Relaxed structures: Zr3Ti2O10

In Zr3Ti2O10 at 1.5 GPa, every Ti atom was replaced by Si, Ge or Hf. Each began in the structure of Zr3Ti2O10, and the atoms and the lattice relaxed at 1.5 GPa within its symmetry.

Zr3Si2O10 (I4/mmm), at 1.5 GPa, relaxed in PBE (VASP):
{"group": "I4/mmm", "cell": {"a": 3.476, "c": 24.848}, "sites": [["O", "4d", 0, 0.5, 0.25], ["O", "8g", 0, 0.5, 0.053], ["O", "8g", 0, 0.5, 0.1449], ["Si", "4e", 0, 0, 0.0989], ["Zr", "2b", 0, 0, 0.5], ["Zr", "4e", 0, 0, 0.3021]]}

Zr3Ge2O10 (I4/mmm), at 1.5 GPa, relaxed in PBE (VASP):
{"group": "I4/mmm", "cell": {"a": 3.548, "c": 25.109}, "sites": [["Ge", "4e", 0, 0, 0.0994], ["O", "4d", 0, 0.5, 0.25], ["O", "8g", 0, 0.5, 0.0516], ["O", "8g", 0, 0.5, 0.1474], ["Zr", "2b", 0, 0, 0.5], ["Zr", "4e", 0, 0, 0.3011]]}

Zr3Hf2O10 (I4/mmm), at 1.5 GPa, relaxed in PBE (VASP):
{"group": "I4/mmm", "cell": {"a": 3.599, "c": 25.449}, "sites": [["Hf", "4e", 0, 0, 0.0999], ["O", "4d", 0, 0.5, 0.25], ["O", "8g", 0, 0.5, 0.0504], ["O", "8g", 0, 0.5, 0.1494], ["Zr", "2b", 0, 0, 0.5], ["Zr", "4e", 0, 0, 0.3002]]}
